Relaxed structures: Ge3Si3N8

One point defect at a time was put into Ge3Si3N8: Si vacancy (site 2 of 3); Si vacancy (site 3 of 3); Ge vacancy (site 1 of 3). The perfect cell has 28 atoms. Its lattice was held, and the atoms relaxed.

A neutral Si vacancy (site 2 of 3) in Ge3Si3N8 (Pm), 28-atom cell, spin-polarized, relaxed in PBEsol (VASP):
27
Lattice="0 -5.9871 0 7.8133 0 -0.0101 3.898 2.9936 6.8074" pbc="T T T"
N 5.367 -3 0.211
N 5.367 0.007 0.211
Ge 5.312 -1.497 1.207
Ge 5.336 -4.49 1.255
Si 2.168 -4.49 1.644
Si 2.192 -1.497 1.592
N 1.369 -2.982 2.079
N 1.369 -0.012 2.079
N 3.791 -4.49 2.237
N 6.837 -4.49 2.31
N 3.801 -1.497 2.254
N 6.805 -1.497 2.308
Si 7.583 -2.991 2.804
Si 7.583 -0.003 2.804
Si 4.106 -1.497 3.967
N 5.034 -2.876 4.366
N 5.034 -0.118 4.366
N 7.821 -2.982 4.521
N 7.821 -0.012 4.521
N 10.396 -1.497 4.737
N 10.447 1.497 4.658
Ge 9.537 -3.023 5.196
Ge 9.537 0.029 5.196
Ge 6.33 -2.985 5.625
Ge 6.33 -0.008 5.625
N 6.285 -1.497 6.723
N 6.254 1.497 6.667

A neutral Ge vacancy (site 1 of 3) in Ge3Si3N8 (Pm), 28-atom cell, spin-polarized, relaxed in PBEsol (VASP):
27
Lattice="0 -5.9871 0 7.8133 0 -0.0101 3.898 2.9936 6.8074" pbc="T T T"
N 5.317 -2.994 0.197
N 5.296 0 0.2
Ge 5.268 -4.485 1.205
Ge 5.268 -1.502 1.205
Si 2.238 -4.488 1.609
Si 2.238 -1.499 1.609
N 1.405 -2.994 2.061
N 1.381 0 2.089
N 6.805 -4.481 2.248
N 6.805 -1.506 2.248
N 3.824 -4.466 2.323
N 3.824 -1.522 2.323
Si 7.606 -2.994 2.72
Si 7.552 0 2.72
Si 4.16 -1.486 4.03
Si 4.16 1.486 4.03
N 4.957 0 4.33
N 4.94 -2.994 4.441
N 7.861 0 4.405
N 7.824 -2.994 4.453
N 10.427 -1.498 4.799
N 10.427 1.498 4.799
Ge 9.499 -2.994 5.208
Ge 9.488 0 5.21
Ge 6.365 -2.994 5.605
N 6.324 -1.583 6.726
N 6.324 1.583 6.726
